Relaxed structures: Pd3Au

In Pd3Au, every Au atom was replaced by Zn or Ag. Each began in the structure of Pd3Au, and the atoms and the lattice relaxed within its symmetry.

Pd3Au (Cmmm), relaxed in TM (VASP):
{"group": "Cmmm", "cell": {"a": 5.572, "b": 7.893, "c": 2.782}, "sites": [["Au", "2d", 0, 0, 0.5], ["Pd", "2c", 0, 0.5, 0.5], ["Pd", "4e", 0.25, 0.25, 0]]}

Pd3Zn (Cmmm), relaxed in PBEsol (VASP):
{"group": "Cmmm", "cell": {"a": 5.546, "b": 7.316, "c": 2.799}, "sites": [["Pd", "2c", 0, 0.5, 0.5], ["Pd", "4e", 0.25, 0.25, 0], ["Zn", "2d", 0, 0, 0.5]]}

Pd3Zn (Cmmm), relaxed in TM (VASP):
{"group": "Cmmm", "cell": {"a": 5.539, "b": 7.359, "c": 2.804}, "sites": [["Pd", "2c", 0, 0.5, 0.5], ["Pd", "4e", 0.25, 0.25, 0], ["Zn", "2d", 0, 0, 0.5]]}

Pd3Ag (Cmmm), relaxed in TM (VASP):
{"group": "Cmmm", "cell": {"a": 5.522, "b": 7.984, "c": 2.753}, "sites": [["Ag", "2d", 0, 0, 0.5], ["Pd", "2c", 0, 0.5, 0.5], ["Pd", "4e", 0.25, 0.25, 0]]}

Pd3Zn (Cmmm), held on the lattice of Pd3Au, relaxed in PBEsol (VASP):
{"group": "Cmmm", "cell": {"a": 5.561, "b": 7.846, "c": 2.776}, "sites": [["Pd", "2c", 0, 0.5, 0.5], ["Pd", "4e", 0.25, 0.25, 0], ["Zn", "2d", 0, 0, 0.5]]}

Pd3Zn (Cmmm), held on the lattice of Pd3Au, relaxed in TM (VASP):
{"group": "Cmmm", "cell": {"a": 5.572, "b": 7.893, "c": 2.782}, "sites": [["Pd", "2c", 0, 0.5, 0.5], ["Pd", "4e", 0.25, 0.25, 0], ["Zn", "2d", 0, 0, 0.5]]}
